Relaxed structures: Zn7S4Se3

Biaxial strain was applied to Zn7S4Se3 in the (0001) plane. Positive strain is tensile. Indices refer to the conventional cell of the ordered crystal (R3m). The atoms and the rest of the lattice relaxed, so that the only stress is the imposed one.

Zn7S4Se3 (R3m), -0.75% biaxial strain in the (0001) plane, relaxed in PBEsol (VASP):
{"group": "R3m", "cell": {"a": 3.841, "c": 66.921}, "sites": [["S", "3a", 0, 0, 0.0581], ["S", "3a", 0, 0, 0.1539], ["S", "3a", 0, 0, 0.6788], ["S", "3a", 0, 0, 0.9663], ["Se", "3a", 0, 0, 0.2521], ["Se", "3a", 0, 0, 0.4396], ["Se", "3a", 0, 0, 0.5355], ["Zn", "3a", 0, 0, 0.001], ["Zn", "3a", 0, 0, 0.0926], ["Zn", "3a", 0, 0, 0.1885], ["Zn", "3a", 0, 0, 0.2886], ["Zn", "3a", 0, 0, 0.4761], ["Zn", "3a", 0, 0, 0.5719], ["Zn", "3a", 0, 0, 0.7136]]}

Zn7S4Se3 (R3m), +0.75% biaxial strain in the (0001) plane, relaxed in PBEsol (VASP):
{"group": "R3m", "cell": {"a": 3.899, "c": 66.3}, "sites": [["S", "3a", 0, 0, 0.0579], ["S", "3a", 0, 0, 0.1537], ["S", "3a", 0, 0, 0.6786], ["S", "3a", 0, 0, 0.9661], ["Se", "3a", 0, 0, 0.2519], ["Se", "3a", 0, 0, 0.4394], ["Se", "3a", 0, 0, 0.5353], ["Zn", "3a", 0, 0, 0.0012], ["Zn", "3a", 0, 0, 0.0929], ["Zn", "3a", 0, 0, 0.1887], ["Zn", "3a", 0, 0, 0.2888], ["Zn", "3a", 0, 0, 0.4763], ["Zn", "3a", 0, 0, 0.5721], ["Zn", "3a", 0, 0, 0.7138]]}

Zn7S4Se3 (R3m), +1.5% biaxial strain in the (0001) plane, relaxed in PBEsol (VASP):
{"group": "R3m", "cell": {"a": 3.928, "c": 66.001}, "sites": [["S", "3a", 0, 0, 0.034], ["S", "3a", 0, 0, 0.3215], ["S", "3a", 0, 0, 0.8464], ["S", "3a", 0, 0, 0.9422], ["Se", "3a", 0, 0, 0.4648], ["Se", "3a", 0, 0, 0.5607], ["Se", "3a", 0, 0, 0.7482], ["Zn", "3a", 0, 0, 0.2861], ["Zn", "3a", 0, 0, 0.4278], ["Zn", "3a", 0, 0, 0.5236], ["Zn", "3a", 0, 0, 0.7112], ["Zn", "3a", 0, 0, 0.8112], ["Zn", "3a", 0, 0, 0.907], ["Zn", "3a", 0, 0, 0.9987]]}

Zn7S4Se3 (R3m), +1.5% biaxial strain in the (0001) plane, other dimensions held, relaxed in PBEsol (VASP):
{"group": "R3m", "cell": {"a": 3.928, "c": 66.605}, "sites": [["S", "3a", 0, 0, 0.0339], ["S", "3a", 0, 0, 0.3214], ["S", "3a", 0, 0, 0.8463], ["S", "3a", 0, 0, 0.9421], ["Se", "3a", 0, 0, 0.4647], ["Se", "3a", 0, 0, 0.5606], ["Se", "3a", 0, 0, 0.7482], ["Zn", "3a", 0, 0, 0.2862], ["Zn", "3a", 0, 0, 0.4279], ["Zn", "3a", 0, 0, 0.5237], ["Zn", "3a", 0, 0, 0.7112], ["Zn", "3a", 0, 0, 0.8112], ["Zn", "3a", 0, 0, 0.9071], ["Zn", "3a", 0, 0, 0.9988]]}
